Orthorhombic Lu3Se2S from first principles

This crystal was modelled from Sc3Se2S (Immm) by replacing Sc by Lu.

Method
We optimised the atoms and lattice with plane-wave r2SCAN in VASP, keeping the symmetry. For comparison we relaxed it with PBEsol (VASP) and the machine-learned potential PET-MAD-S 1.6.

Computing times, on virtual CPUs of a shared Intel Xeon server
Method | k-points | One run
r2SCAN (VASP) | 11×11×11 | 3.3 min on 16 CPUs
PBEsol (VASP) | 11×11×11 | 3.5 min on 6 CPUs
MS1 (VASP) | 11×11×11 | 3.3 min on 12 CPUs
PET-MAD-S 1.6 | n/a | under 1 s on 1 CPU
One run is the wall time to compute the 6-atom cell from scratch, at fixed geometry with those k-points, plus any analysis of its bands, orbitals and charges, which differs between methods.

The formation energy's elemental references include the S8 molecule. The density of states is a broadened average over interpolated bands, and can be 20% or more from the value at the Fermi level itself.

Properties
Property | Method and value
Formation energy (eV/atom) | r2SCAN gives −1.874, PBEsol gives −1.725, PET-MAD-S 1.6 gives −1.939
Volume per atom (Å³) | r2SCAN gives 21.31, PBEsol gives 20.62, PET-MAD-S 1.6 gives 21.26
Bulk modulus (GPa) | PET-MAD-S 1.6 gives 95
Density of states at E_F (states/eV per atom) | r2SCAN gives 0.42, PBEsol gives 0.43

It has no band gap in r2SCAN, and the states at the Fermi level are mainly Lu d.

Stability
At 0 K, PET-MAD-S 1.6 finds no imaginary vibration in a supercell of 48 atoms.

Structure
The crystal is orthorhombic (Immm). Its primitive cell in POSCAR format:
Lu3Se2S
1.0
-3.9015 0 0
0 5.5094 0
1.9508 -2.7547 -5.9472
S Lu Se
1 3 2
Direct
0 0.5 0
0 0 0
0.647 0.647 0.2941
0.353 0.353 0.7059
0.327 0.827 0.6541
0.673 0.173 0.3459